Relaxed structures: Pd4AuIn

In Pd4AuIn, every Pd atom was replaced by Ni or Cu. Each began in the structure of Pd4AuIn, and the atoms and the lattice relaxed within its symmetry.

Pd4AuIn (C2/m), relaxed in vdW-DF-C09 (SIESTA):
{"group": "C2/m", "cell": {"a": 8.873, "b": 3.921, "c": 5.727, "beta": 108.41}, "sites": [["Au", "2a", 0, 0, 0], ["In", "2c", 0, 0, 0.5], ["Pd", "4i", 0.1664, 0.5, 0.3324], ["Pd", "4i", 0.1684, 0.5, 0.8344]]}

Ni4AuIn (C2/m), relaxed in PBEsol (VASP):
{"group": "C2/m", "cell": {"a": 8.496, "b": 3.522, "c": 5.45, "beta": 108.45}, "sites": [["Au", "2a", 0, 0, 0], ["In", "2c", 0, 0, 0.5], ["Ni", "4i", 0.1753, 0.5, 0.3336], ["Ni", "4i", 0.1769, 0.5, 0.8418]]}

Ni4AuIn (C2/m), relaxed in vdW-DF-C09 (SIESTA):
{"group": "C2/m", "cell": {"a": 8.767, "b": 3.414, "c": 5.545, "beta": 108.16}, "sites": [["Au", "2a", 0, 0, 0], ["In", "2c", 0, 0, 0.5], ["Ni", "4i", 0.1796, 0.5, 0.3351], ["Ni", "4i", 0.1809, 0.5, 0.8439]]}

Cu4AuIn (C2/m), relaxed in PBEsol (VASP):
{"group": "C2/m", "cell": {"a": 8.96, "b": 3.485, "c": 5.615, "beta": 108.44}, "sites": [["Au", "2a", 0, 0, 0], ["Cu", "4i", 0.1782, 0.5, 0.8459], ["Cu", "4i", 0.1809, 0.5, 0.3327], ["In", "2c", 0, 0, 0.5]]}

Cu4AuIn (C2/m), relaxed in vdW-DF-C09 (SIESTA):
{"group": "C2/m", "cell": {"a": 9.208, "b": 3.392, "c": 5.687, "beta": 108.12}, "sites": [["Au", "2a", 0, 0, 0], ["Cu", "4i", 0.1808, 0.5, 0.8482], ["Cu", "4i", 0.1835, 0.5, 0.3332], ["In", "2c", 0, 0, 0.5]]}

Ni4AuIn (C2/m), held on the lattice of Pd4AuIn, spin-polarized, relaxed in r2SCAN (VASP):
{"group": "C2/m", "cell": {"a": 8.931, "b": 3.95, "c": 5.771, "beta": 108.36}, "sites": [["Au", "2a", 0, 0, 0], ["In", "2c", 0, 0, 0.5], ["Ni", "4i", 0.18, 0.5, 0.857], ["Ni", "4i", 0.1813, 0.5, 0.3188]]}

Ni4AuIn (C2/m), held on the lattice of Pd4AuIn, spin-polarized, relaxed in PBEsol (VASP):
{"group": "C2/m", "cell": {"a": 8.847, "b": 3.923, "c": 5.7, "beta": 108.28}, "sites": [["Au", "2a", 0, 0, 0], ["In", "2c", 0, 0, 0.5], ["Ni", "4i", 0.1761, 0.5, 0.3181], ["Ni", "4i", 0.1795, 0.5, 0.8554]]}

Ni4AuIn (C2/m), held on the lattice of Pd4AuIn, spin-polarized, relaxed in vdW-DF-C09 (SIESTA):
{"group": "C2/m", "cell": {"a": 8.872, "b": 3.92, "c": 5.727, "beta": 108.41}, "sites": [["Au", "2a", 0, 0, 0], ["In", "2c", 0, 0, 0.5], ["Ni", "4i", 0.1774, 0.5, 0.3239], ["Ni", "4i", 0.1806, 0.5, 0.8526]]}
